Relaxed structures: Na2HgI4

Biaxial strain was applied to Na2HgI4 in the (001) plane. Positive strain is tensile. The atoms and the rest of the lattice relaxed, so that the only stress is the imposed one.

Na2HgI4 (I-4), -2% biaxial strain in the (001) plane, relaxed in r2SCAN (VASP):
{"group": "I-4", "cell": {"a": 6.663, "c": 13.726}, "sites": [["Hg", "2a", 0, 0, 0], ["I", "8g", 0.2139, 0.2568, 0.1283], ["Na", "2b", 0, 0, 0.5], ["Na", "2d", 0, 0.5, 0.75]]}

Na2HgI4 (I-4), -2% biaxial strain in the (001) plane, relaxed in PBEsol (VASP):
{"group": "I-4", "cell": {"a": 6.636, "c": 13.229}, "sites": [["Hg", "2a", 0, 0, 0], ["I", "8g", 0.2042, 0.2622, 0.1319], ["Na", "2b", 0, 0, 0.5], ["Na", "2d", 0, 0.5, 0.75]]}

Na2HgI4 (I-4), -1% biaxial strain in the (001) plane, relaxed in r2SCAN (VASP):
{"group": "I-4", "cell": {"a": 6.731, "c": 13.535}, "sites": [["Hg", "2a", 0, 0, 0], ["I", "8g", 0.2139, 0.2559, 0.1286], ["Na", "2b", 0, 0, 0.5], ["Na", "2d", 0, 0.5, 0.75]]}

Na2HgI4 (I-4), -1% biaxial strain in the (001) plane, relaxed in PBEsol (VASP):
{"group": "I-4", "cell": {"a": 6.704, "c": 12.971}, "sites": [["Hg", "2a", 0, 0, 0], ["I", "8g", 0.2038, 0.2619, 0.1328], ["Na", "2b", 0, 0, 0.5], ["Na", "2d", 0, 0.5, 0.75]]}

Na2HgI4 (I-4), +1% biaxial strain in the (001) plane, relaxed in r2SCAN (VASP):
{"group": "I-4", "cell": {"a": 6.867, "c": 13.018}, "sites": [["Hg", "2a", 0, 0, 0], ["I", "8g", 0.2134, 0.255, 0.1299], ["Na", "2b", 0, 0, 0.5], ["Na", "2d", 0, 0.5, 0.75]]}

Na2HgI4 (I-4), +1% biaxial strain in the (001) plane, relaxed in PBEsol (VASP):
{"group": "I-4", "cell": {"a": 6.839, "c": 12.464}, "sites": [["Hg", "2a", 0, 0, 0], ["I", "8g", 0.2039, 0.2605, 0.1342], ["Na", "2b", 0, 0, 0.5], ["Na", "2d", 0, 0.5, 0.75]]}

Na2HgI4 (I-4), +2% biaxial strain in the (001) plane, relaxed in r2SCAN (VASP):
{"group": "I-4", "cell": {"a": 6.935, "c": 12.798}, "sites": [["Hg", "2a", 0, 0, 0], ["I", "8g", 0.2136, 0.254, 0.1302], ["Na", "2b", 0, 0, 0.5], ["Na", "2d", 0, 0.5, 0.75]]}

Na2HgI4 (I-4), +2% biaxial strain in the (001) plane, relaxed in PBEsol (VASP):
{"group": "I-4", "cell": {"a": 6.907, "c": 12.194}, "sites": [["Hg", "2a", 0, 0, 0], ["I", "8g", 0.2041, 0.2598, 0.1351], ["Na", "2b", 0, 0, 0.5], ["Na", "2d", 0, 0.5, 0.75]]}

Na2HgI4 (I-4), +2% biaxial strain in the (001) plane, other dimensions held, relaxed in r2SCAN (VASP):
{"group": "I-4", "cell": {"a": 6.935, "c": 13.282}, "sites": [["Hg", "2a", 0, 0, 0], ["I", "8g", 0.2171, 0.2494, 0.127], ["Na", "2b", 0, 0, 0.5], ["Na", "2d", 0, 0.5, 0.75]]}

Na2HgI4 (I-4), +2% biaxial strain in the (001) plane, other dimensions held, relaxed in PBEsol (VASP):
{"group": "I-4", "cell": {"a": 6.907, "c": 12.726}, "sites": [["Hg", "2a", 0, 0, 0], ["I", "8g", 0.2074, 0.2552, 0.1312], ["Na", "2b", 0, 0, 0.5], ["Na", "2d", 0, 0.5, 0.75]]}
